Relaxed structures: Ta4Rh3

One point defect at a time was put into Ta4Rh3: Ta-on-Rh antisite; N interstitial; O interstitial. The perfect cell has 28 atoms. Its lattice was held, and the atoms relaxed.

Ta4Rh3 (P6/mmm), relaxed in PBEsol:
{"group": "P6/mmm", "cell": {"a": 5.109, "c": 4.928}, "sites": [["Rh", "3g", 0, 0.5, 0.5], ["Ta", "2c", "1/3", "2/3", 0], ["Ta", "2e", 0, 0, 0.248]]}

A neutral Ta-on-Rh antisite in Ta4Rh3 (P6/mmm), 28-atom cell, relaxed in r2SCAN:
{"group": "C2/m", "cell": {"a": 10.275, "b": 9.895, "c": 10.275, "beta": 120.0}, "sites": [["Rh", "2a", 0, 0, 0], ["Rh", "2c", 0, 0, 0.5], ["Rh", "2d", 0, 0.5, 0.5], ["Rh", "4i", 0.0003, 0, 0.2503], ["Rh", "4i", 0.0052, 0.5, 0.2497], ["Rh", "4i", 0.2492, 0.5, 0.0038], ["Rh", "4i", 0.2499, 0.5, 0.4998], ["Ta", "2b", 0, 0.5, 0], ["Ta", "8j", 0.0817, 0.2413, 0.9162], ["Ta", "8j", 0.085, 0.2511, 0.4174], ["Ta", "8j", 0.2397, 0.1278, 0.7403], ["Ta", "8j", 0.2466, 0.375, 0.7496]]}

A neutral Ta-on-Rh antisite in Ta4Rh3 (P6/mmm), 28-atom cell, relaxed in PBEsol:
{"group": "C2/m", "cell": {"a": 10.218, "b": 9.856, "c": 10.218, "beta": 120.0}, "sites": [["Rh", "2a", 0, 0, 0], ["Rh", "2b", 0, 0.5, 0], ["Rh", "2d", 0, 0.5, 0.5], ["Rh", "4i", 0.0002, 0.5, 0.7502], ["Rh", "4i", 0.0043, 0, 0.75], ["Rh", "4i", 0.2495, 0, 0.5031], ["Rh", "4i", 0.2498, 0, 0.9998], ["Ta", "2c", 0, 0, 0.5], ["Ta", "8j", 0.0819, 0.2582, 0.4161], ["Ta", "8j", 0.085, 0.2489, 0.9173], ["Ta", "8j", 0.2401, 0.3725, 0.2405], ["Ta", "8j", 0.2471, 0.1251, 0.2498]]}

A neutral N interstitial in Ta4Rh3 (P6/mmm), 28-atom cell, relaxed in r2SCAN:
29
Lattice="-2.5688 -4.4492 -4.9475 2.5688 4.4492 -4.9475 7.7063 -4.4492 4.9475" pbc="T T T"
Ta 0.02 -0.038 -8.683
Rh -1.287 -2.235 -7.408
Rh 1.284 -2.205 -7.398
Ta 0.134 0.043 -6.2
Ta 0.027 -3.02 -4.947
Ta 5.079 -2.973 -4.947
Ta 2.556 -1.483 -4.947
Ta 2.581 1.502 -4.947
Ta 2.575 -4.422 -3.717
Ta 0.134 0.043 -3.695
Ta 5.098 -0.01 -3.729
Rh 5.154 -4.451 -2.638
Rh 0.042 -4.446 -2.485
Rh -1.287 -2.235 -2.487
Rh 1.284 -2.205 -2.497
Rh 6.414 -2.212 -2.515
Rh 2.61 0.003 -2.462
Rh 3.845 -6.661 -2.433
Rh 3.848 -2.245 -2.412
Rh 7.723 -0.002 -2.31
Ta 2.53 -4.459 -1.218
Ta 0.02 -0.038 -1.211
Ta 5.144 0.027 -1.23
Ta 5.028 -6.061 0
N 6.17 -4.491 0
Ta 5.085 -2.858 0
Ta 2.535 -1.462 0
Ta 7.726 -1.453 0
Rh 3.848 -2.245 2.412

A neutral N interstitial in Ta4Rh3 (P6/mmm), 28-atom cell, relaxed in PBEsol:
29
Lattice="-2.5544 -4.4244 -4.9281 2.5544 4.4244 -4.9281 7.6633 -4.4244 4.9281" pbc="T T T"
Ta 0.011 -0.036 -8.649
Rh -1.277 -2.218 -7.381
Rh 1.279 -2.191 -7.367
Ta 0.141 0.046 -6.177
Ta 0.023 -2.992 -4.928
Ta 5.05 -2.963 -4.928
Ta 2.546 -1.472 -4.928
Ta 2.571 1.495 -4.928
Ta 2.565 -4.399 -3.703
Ta 0.141 0.046 -3.679
Ta 5.074 -0.008 -3.714
Rh 5.119 -4.428 -2.607
Rh 0.042 -4.418 -2.488
Rh -1.277 -2.218 -2.475
Rh 1.279 -2.191 -2.489
Rh 6.378 -2.207 -2.496
Rh 3.824 -6.631 -2.432
Rh 3.828 -2.227 -2.409
Rh 2.597 0.007 -2.441
Rh 7.674 -0.003 -2.321
Ta 2.52 -4.432 -1.214
Ta 0.011 -0.036 -1.207
Ta 5.12 0.025 -1.226
Ta 4.975 -6.026 0
N 6.147 -4.481 0
Ta 5.048 -2.854 0
Ta 2.524 -1.452 0
Ta 7.68 -1.451 0
Rh 3.828 -2.227 2.409

A neutral O interstitial in Ta4Rh3 (P6/mmm), 28-atom cell, relaxed in r2SCAN:
29
Lattice="-2.5688 -4.4492 -4.9475 2.5688 4.4492 -4.9475 7.7063 -4.4492 4.9475" pbc="T T T"
Ta -0.01 -0.024 -8.683
Rh 1.291 -2.211 -7.418
Ta 0.175 0.024 -6.204
Ta 0.029 -3.007 -4.947
Ta 5.094 -2.956 -4.947
Ta 2.564 -1.485 -4.947
Ta 2.574 1.494 -4.947
Ta 2.56 -4.431 -3.72
Ta 0.175 0.024 -3.691
Ta 5.114 -0.009 -3.73
Rh 5.106 -4.461 -2.664
Rh 0.032 -4.44 -2.506
Rh 6.42 -2.251 -2.473
Rh 1.291 -2.211 -2.477
Rh 6.426 -6.659 -2.412
Rh 3.853 -2.231 -2.425
Rh 2.6 0.009 -2.442
Rh 7.675 -0.012 -2.284
Ta 2.546 -4.459 -1.217
Ta -0.01 -0.024 -1.212
Ta 5.128 0.019 -1.228
Ta 5.035 -6.055 0
O 6.215 -4.458 0
Ta 5.05 -2.845 0
Ta 2.531 -1.466 0
Ta 7.735 -1.472 0
Rh 6.426 -6.659 2.412
Rh 3.853 -2.231 2.425
Rh 6.42 -2.251 2.473

A neutral O interstitial in Ta4Rh3 (P6/mmm), 28-atom cell, relaxed in PBEsol:
29
Lattice="-2.5544 -4.4244 -4.9281 2.5544 4.4244 -4.9281 7.6633 -4.4244 4.9281" pbc="T T T"
Ta -0.015 -0.026 -8.648
Rh 1.285 -2.196 -7.387
Ta 0.177 0.03 -6.181
Ta 0.028 -2.985 -4.928
Ta 5.062 -2.943 -4.928
Ta 2.552 -1.474 -4.928
Ta 2.565 1.486 -4.928
Ta 2.549 -4.407 -3.705
Ta 0.177 0.03 -3.675
Ta 5.088 -0.008 -3.714
Rh 5.076 -4.436 -2.642
Rh 0.034 -4.414 -2.503
Rh 1.285 -2.196 -2.469
Rh 6.384 -2.24 -2.46
Rh 6.39 -6.621 -2.403
Rh 3.831 -2.216 -2.42
Rh 2.588 0.011 -2.425
Rh 7.63 -0.012 -2.286
Ta 2.534 -4.432 -1.214
Ta -0.015 -0.026 -1.209
Ta 5.103 0.017 -1.223
Ta 4.993 -6.02 0
O 6.188 -4.444 0
Ta 5.02 -2.838 0
Ta 2.517 -1.458 0
Ta 7.688 -1.47 0
Rh 6.39 -6.621 2.403
Rh 3.831 -2.216 2.42
Rh 6.384 -2.24 2.46
